Relaxed structures: C7H10O5

Hydrostatic pressure was applied to C7H10O5. The atoms and the lattice relaxed at each pressure.

C7H10O5 (P21), relaxed in r2SCAN+D3(BJ):
{"group": "P2_1", "cell": {"a": 5.171, "b": 7.686, "c": 9.62, "beta": 93.67}, "sites": [["C", "2a", 0.0063, 0.88, 0.9577], ["C", "2a", 0.0896, 0.6445, 0.6937], ["C", "2a", 0.1083, 0.6028, 0.5411], ["C", "2a", 0.1829, 0.8783, 0.8387], ["C", "2a", 0.311, 0.7135, 0.4794], ["C", "2a", 0.3204, 0.0466, 0.8149], ["C", "2a", 0.3323, 0.6076, 0.7852], ["H", "2a", 0.0685, 0.0679, 0.2659], ["H", "2a", 0.0797, 0.1201, 0.5143], ["H", "2a", 0.0965, 0.2569, 0.0364], ["H", "2a", 0.1195, 0.9034, 0.0554], ["H", "2a", 0.1368, 0.4828, 0.0602], ["H", "2a", 0.1662, 0.467, 0.5293], ["H", "2a", 0.1788, 0.144, 0.7783], ["H", "2a", 0.3837, 0.8354, 0.3136], ["H", "2a", 0.42, 0.0931, 0.9109], ["H", "2a", 0.4597, 0.0264, 0.7363], ["O", "2a", 0.05, 0.8252, 0.7123], ["O", "2a", 0.2425, 0.766, 0.3504], ["O", "2a", 0.38, 0.7425, 0.8685], ["O", "2a", 0.4621, 0.476, 0.7928], ["O", "2a", 0.4829, 0.2499, 0.4599]]}

C7H10O5 (P21), relaxed in rVV10:
{"group": "P2_1", "cell": {"a": 5.136, "b": 7.691, "c": 9.67, "beta": 94.05}, "sites": [["C", "2a", 0.0025, 0.883, 0.959], ["C", "2a", 0.0904, 0.6418, 0.6948], ["C", "2a", 0.1084, 0.5998, 0.542], ["C", "2a", 0.1806, 0.8802, 0.8403], ["C", "2a", 0.3107, 0.7117, 0.4788], ["C", "2a", 0.3201, 0.049, 0.8153], ["C", "2a", 0.3369, 0.607, 0.7874], ["H", "2a", 0.0685, 0.0638, 0.2651], ["H", "2a", 0.0834, 0.1159, 0.5132], ["H", "2a", 0.1023, 0.2595, 0.0341], ["H", "2a", 0.1179, 0.9078, 0.0569], ["H", "2a", 0.1428, 0.4864, 0.0599], ["H", "2a", 0.1687, 0.4633, 0.5303], ["H", "2a", 0.1763, 0.1462, 0.7767], ["H", "2a", 0.3792, 0.8331, 0.3104], ["H", "2a", 0.4202, 0.0978, 0.9115], ["H", "2a", 0.4623, 0.0278, 0.7378], ["O", "2a", 0.0455, 0.8244, 0.7129], ["O", "2a", 0.2372, 0.7622, 0.3484], ["O", "2a", 0.3831, 0.7429, 0.8722], ["O", "2a", 0.472, 0.4754, 0.7957], ["O", "2a", 0.479, 0.2509, 0.4613]]}

C7H10O5 (P21), relaxed in HSE06+D3(BJ):
{"group": "P2_1", "cell": {"a": 5.214, "b": 7.813, "c": 9.794, "beta": 93.82}, "sites": [["C", "2a", 0.0164, 0.8709, 0.955], ["C", "2a", 0.1035, 0.6471, 0.6917], ["C", "2a", 0.1182, 0.6111, 0.5412], ["C", "2a", 0.1899, 0.8724, 0.8378], ["C", "2a", 0.3152, 0.7215, 0.4793], ["C", "2a", 0.3205, 0.0408, 0.8168], ["C", "2a", 0.3451, 0.6119, 0.7808], ["H", "2a", 0.0489, 0.0673, 0.2695], ["H", "2a", 0.0701, 0.1299, 0.511], ["H", "2a", 0.081, 0.2482, 0.0387], ["H", "2a", 0.1285, 0.8958, 0.0508], ["H", "2a", 0.1296, 0.4695, 0.0621], ["H", "2a", 0.1743, 0.478, 0.5259], ["H", "2a", 0.1765, 0.135, 0.7823], ["H", "2a", 0.3804, 0.8401, 0.3156], ["H", "2a", 0.4181, 0.0856, 0.9118], ["H", "2a", 0.4589, 0.0258, 0.7394], ["O", "2a", 0.0583, 0.8219, 0.7141], ["O", "2a", 0.2455, 0.7689, 0.3526], ["O", "2a", 0.3865, 0.7423, 0.8646], ["O", "2a", 0.4778, 0.4852, 0.7865], ["O", "2a", 0.4822, 0.2609, 0.4619]]}

C7H10O5 (P21), at 1.5 GPa, relaxed in r2SCAN+D3(BJ):
{"group": "P2_1", "cell": {"a": 4.997, "b": 7.502, "c": 9.359, "beta": 93.99}, "sites": [["C", "2a", 0.0056, 0.3911, 0.0367], ["C", "2a", 0.0711, 0.6412, 0.6954], ["C", "2a", 0.093, 0.595, 0.5398], ["C", "2a", 0.175, 0.8824, 0.8414], ["C", "2a", 0.301, 0.709, 0.4771], ["C", "2a", 0.3213, 0.6027, 0.79], ["C", "2a", 0.3246, 0.0501, 0.8135], ["H", "2a", 0.0941, 0.0653, 0.2631], ["H", "2a", 0.1005, 0.1085, 0.5193], ["H", "2a", 0.1144, 0.9133, 0.0632], ["H", "2a", 0.1202, 0.2687, 0.0296], ["H", "2a", 0.1463, 0.5004, 0.0564], ["H", "2a", 0.1588, 0.4568, 0.5305], ["H", "2a", 0.1829, 0.1513, 0.7732], ["H", "2a", 0.3818, 0.8291, 0.3062], ["H", "2a", 0.4298, 0.0995, 0.9111], ["H", "2a", 0.4676, 0.0221, 0.734], ["O", "2a", 0.0336, 0.8267, 0.7127], ["O", "2a", 0.2339, 0.759, 0.3433], ["O", "2a", 0.3739, 0.7408, 0.8747], ["O", "2a", 0.4535, 0.4669, 0.7987], ["O", "2a", 0.4887, 0.2502, 0.4583]]}

C7H10O5 (P21), at 1.5 GPa, relaxed in rVV10:
{"group": "P2_1", "cell": {"a": 4.982, "b": 7.523, "c": 9.447, "beta": 94.26}, "sites": [["C", "2a", 0.0068, 0.3948, 0.0364], ["C", "2a", 0.0736, 0.6383, 0.6964], ["C", "2a", 0.095, 0.5922, 0.5412], ["C", "2a", 0.1742, 0.8839, 0.8422], ["C", "2a", 0.3015, 0.7077, 0.4773], ["C", "2a", 0.3259, 0.0513, 0.8125], ["C", "2a", 0.3266, 0.602, 0.7915], ["H", "2a", 0.0915, 0.0607, 0.2625], ["H", "2a", 0.1017, 0.1045, 0.5172], ["H", "2a", 0.1158, 0.9191, 0.0629], ["H", "2a", 0.1231, 0.2724, 0.0275], ["H", "2a", 0.1488, 0.5046, 0.0572], ["H", "2a", 0.1632, 0.4539, 0.5318], ["H", "2a", 0.1829, 0.1521, 0.7701], ["H", "2a", 0.3776, 0.8274, 0.3045], ["H", "2a", 0.4314, 0.1034, 0.9095], ["H", "2a", 0.4713, 0.0215, 0.7344], ["O", "2a", 0.03, 0.8253, 0.7135], ["O", "2a", 0.2294, 0.756, 0.3428], ["O", "2a", 0.3774, 0.7409, 0.8774], ["O", "2a", 0.4635, 0.4664, 0.8007], ["O", "2a", 0.4847, 0.2515, 0.4594]]}

C7H10O5 (P21), at 1.5 GPa, relaxed in HSE06+D3(BJ):
{"group": "P2_1", "cell": {"a": 5.024, "b": 7.538, "c": 9.453, "beta": 94.0}, "sites": [["C", "2a", 0.0027, 0.3889, 0.038], ["C", "2a", 0.0795, 0.6413, 0.6948], ["C", "2a", 0.0991, 0.5991, 0.5403], ["C", "2a", 0.1764, 0.8786, 0.8414], ["C", "2a", 0.3035, 0.7128, 0.4771], ["C", "2a", 0.3226, 0.0466, 0.8138], ["C", "2a", 0.3281, 0.6045, 0.7883], ["H", "2a", 0.0808, 0.0616, 0.2648], ["H", "2a", 0.0947, 0.1145, 0.5164], ["H", "2a", 0.1158, 0.2671, 0.0291], ["H", "2a", 0.1169, 0.9131, 0.0604], ["H", "2a", 0.1433, 0.4969, 0.0583], ["H", "2a", 0.1626, 0.4618, 0.5281], ["H", "2a", 0.18, 0.1463, 0.774], ["H", "2a", 0.3801, 0.8298, 0.3068], ["H", "2a", 0.4265, 0.0963, 0.9105], ["H", "2a", 0.4653, 0.0205, 0.7352], ["O", "2a", 0.0359, 0.8231, 0.7151], ["O", "2a", 0.2367, 0.7586, 0.3446], ["O", "2a", 0.3729, 0.7401, 0.8738], ["O", "2a", 0.4637, 0.4722, 0.7958], ["O", "2a", 0.4892, 0.2563, 0.4598]]}

C7H10O5 (P21), at 3 GPa, relaxed in r2SCAN+D3(BJ):
{"group": "P2_1", "cell": {"a": 4.879, "b": 7.397, "c": 9.225, "beta": 94.28}, "sites": [["C", "2a", 0.0093, 0.3972, 0.0335], ["C", "2a", 0.0595, 0.6395, 0.6961], ["C", "2a", 0.0829, 0.5908, 0.539], ["C", "2a", 0.1721, 0.8845, 0.8426], ["C", "2a", 0.2934, 0.7074, 0.4758], ["C", "2a", 0.3159, 0.5998, 0.7917], ["C", "2a", 0.3294, 0.0515, 0.812], ["H", "2a", 0.11, 0.0637, 0.2619], ["H", "2a", 0.1148, 0.101, 0.5221], ["H", "2a", 0.1167, 0.9192, 0.067], ["H", "2a", 0.1307, 0.2752, 0.025], ["H", "2a", 0.1493, 0.51, 0.0542], ["H", "2a", 0.1554, 0.4517, 0.5314], ["H", "2a", 0.187, 0.1547, 0.7693], ["H", "2a", 0.3792, 0.8255, 0.3019], ["H", "2a", 0.4381, 0.1031, 0.9103], ["H", "2a", 0.4749, 0.0185, 0.7326], ["O", "2a", 0.0229, 0.8277, 0.7132], ["O", "2a", 0.2269, 0.7549, 0.3391], ["O", "2a", 0.3733, 0.7395, 0.8771], ["O", "2a", 0.4496, 0.4613, 0.8005], ["O", "2a", 0.4938, 0.253, 0.4573]]}

C7H10O5 (P21), at 3 GPa, relaxed in rVV10:
{"group": "P2_1", "cell": {"a": 4.875, "b": 7.436, "c": 9.308, "beta": 94.46}, "sites": [["C", "2a", 0.0088, 0.4007, 0.0333], ["C", "2a", 0.0618, 0.6374, 0.6967], ["C", "2a", 0.0851, 0.5887, 0.54], ["C", "2a", 0.1727, 0.8857, 0.8432], ["C", "2a", 0.2939, 0.7064, 0.4756], ["C", "2a", 0.3201, 0.5992, 0.7929], ["C", "2a", 0.3325, 0.0516, 0.811], ["H", "2a", 0.108, 0.0608, 0.2616], ["H", "2a", 0.1153, 0.0977, 0.5205], ["H", "2a", 0.1198, 0.9238, 0.0667], ["H", "2a", 0.1326, 0.2793, 0.0234], ["H", "2a", 0.1489, 0.5142, 0.0546], ["H", "2a", 0.1599, 0.4498, 0.5324], ["H", "2a", 0.1898, 0.1545, 0.7663], ["H", "2a", 0.3751, 0.8247, 0.3003], ["H", "2a", 0.4411, 0.1055, 0.9089], ["H", "2a", 0.4805, 0.0168, 0.733], ["O", "2a", 0.0208, 0.8267, 0.7137], ["O", "2a", 0.2225, 0.7531, 0.3385], ["O", "2a", 0.3768, 0.7391, 0.8794], ["O", "2a", 0.4568, 0.4606, 0.8023], ["O", "2a", 0.4898, 0.2537, 0.4589]]}

C7H10O5 (P21), at 3 GPa, relaxed in HSE06+D3(BJ):
{"group": "P2_1", "cell": {"a": 4.904, "b": 7.411, "c": 9.296, "beta": 94.35}, "sites": [["C", "2a", 0.0073, 0.3946, 0.0345], ["C", "2a", 0.0674, 0.6395, 0.6956], ["C", "2a", 0.0884, 0.5942, 0.5394], ["C", "2a", 0.1732, 0.8814, 0.8429], ["C", "2a", 0.2963, 0.7103, 0.4758], ["C", "2a", 0.3222, 0.6014, 0.7906], ["C", "2a", 0.3263, 0.0497, 0.813], ["H", "2a", 0.0977, 0.0603, 0.2632], ["H", "2a", 0.1095, 0.1068, 0.5198], ["H", "2a", 0.1179, 0.9185, 0.0651], ["H", "2a", 0.1262, 0.2724, 0.0249], ["H", "2a", 0.1484, 0.506, 0.0557], ["H", "2a", 0.158, 0.4553, 0.529], ["H", "2a", 0.1825, 0.1517, 0.7713], ["H", "2a", 0.3785, 0.8261, 0.3026], ["H", "2a", 0.4344, 0.101, 0.9107], ["H", "2a", 0.4712, 0.019, 0.7339], ["O", "2a", 0.0256, 0.8247, 0.7152], ["O", "2a", 0.2302, 0.7545, 0.3404], ["O", "2a", 0.3725, 0.7394, 0.8766], ["O", "2a", 0.4588, 0.4657, 0.7986], ["O", "2a", 0.4934, 0.2573, 0.4584]]}

C7H10O5 (P21), at 6 GPa, relaxed in r2SCAN+D3(BJ):
{"group": "P2_1", "cell": {"a": 4.686, "b": 7.329, "c": 9.018, "beta": 94.38}, "sites": [["C", "2a", 0.001, 0.4036, 0.0269], ["C", "2a", 0.0373, 0.6412, 0.6956], ["C", "2a", 0.0624, 0.5893, 0.5358], ["C", "2a", 0.1774, 0.8853, 0.8437], ["C", "2a", 0.2755, 0.7093, 0.4704], ["C", "2a", 0.3032, 0.5949, 0.7908], ["C", "2a", 0.3496, 0.048, 0.8094], ["H", "2a", 0.1337, 0.2841, 0.0146], ["H", "2a", 0.1383, 0.9247, 0.0731], ["H", "2a", 0.1398, 0.5206, 0.0474], ["H", "2a", 0.1424, 0.069, 0.2614], ["H", "2a", 0.1427, 0.0927, 0.5275], ["H", "2a", 0.1483, 0.4513, 0.531], ["H", "2a", 0.2075, 0.1532, 0.7627], ["H", "2a", 0.3677, 0.8232, 0.2927], ["H", "2a", 0.462, 0.1021, 0.9092], ["H", "2a", 0.4988, 0.5073, 0.2693], ["O", "2a", 0.0098, 0.8312, 0.7141], ["O", "2a", 0.2072, 0.7531, 0.33], ["O", "2a", 0.3791, 0.7341, 0.8763], ["O", "2a", 0.4311, 0.4508, 0.7981], ["O", "2a", 0.4937, 0.7608, 0.5393]]}

C7H10O5 (P21), at 6 GPa, relaxed in rVV10:
{"group": "P2_1", "cell": {"a": 4.692, "b": 7.366, "c": 9.106, "beta": 94.63}, "sites": [["C", "2a", 0.0012, 0.4057, 0.0269], ["C", "2a", 0.0387, 0.6394, 0.6958], ["C", "2a", 0.0642, 0.5882, 0.5364], ["C", "2a", 0.1769, 0.8864, 0.8442], ["C", "2a", 0.2762, 0.7089, 0.4708], ["C", "2a", 0.3058, 0.5942, 0.7919], ["C", "2a", 0.3505, 0.0485, 0.8089], ["H", "2a", 0.1343, 0.286, 0.0138], ["H", "2a", 0.1398, 0.9281, 0.0727], ["H", "2a", 0.1412, 0.0663, 0.2621], ["H", "2a", 0.1415, 0.5226, 0.0479], ["H", "2a", 0.1427, 0.0916, 0.5266], ["H", "2a", 0.151, 0.45, 0.5313], ["H", "2a", 0.2078, 0.1542, 0.7622], ["H", "2a", 0.3665, 0.8219, 0.2919], ["H", "2a", 0.4654, 0.1031, 0.9082], ["H", "2a", 0.4982, 0.5071, 0.2697], ["O", "2a", 0.007, 0.8306, 0.7145], ["O", "2a", 0.2053, 0.7512, 0.3296], ["O", "2a", 0.3815, 0.7338, 0.8783], ["O", "2a", 0.4356, 0.4497, 0.7998], ["O", "2a", 0.4966, 0.7625, 0.539]]}

C7H10O5 (P21), at 6 GPa, relaxed in HSE06+D3(BJ):
{"group": "P2_1", "cell": {"a": 4.709, "b": 7.314, "c": 9.062, "beta": 94.46}, "sites": [["C", "2a", 0.004, 0.4029, 0.0285], ["C", "2a", 0.0454, 0.6403, 0.6957], ["C", "2a", 0.0697, 0.5897, 0.537], ["C", "2a", 0.1756, 0.8839, 0.8439], ["C", "2a", 0.2808, 0.7096, 0.4715], ["C", "2a", 0.3096, 0.5966, 0.7914], ["C", "2a", 0.3438, 0.0484, 0.8103], ["H", "2a", 0.1302, 0.0649, 0.2618], ["H", "2a", 0.133, 0.9256, 0.0714], ["H", "2a", 0.1341, 0.2825, 0.016], ["H", "2a", 0.1349, 0.0942, 0.5255], ["H", "2a", 0.1438, 0.519, 0.05], ["H", "2a", 0.1541, 0.4514, 0.531], ["H", "2a", 0.2009, 0.1533, 0.7644], ["H", "2a", 0.3699, 0.8231, 0.2944], ["H", "2a", 0.456, 0.1022, 0.9098], ["H", "2a", 0.4947, 0.0095, 0.7317], ["O", "2a", 0.0125, 0.8286, 0.7152], ["O", "2a", 0.2129, 0.7522, 0.3324], ["O", "2a", 0.3759, 0.7357, 0.8774], ["O", "2a", 0.4423, 0.4552, 0.7988], ["O", "2a", 0.4972, 0.7612, 0.5395]]}
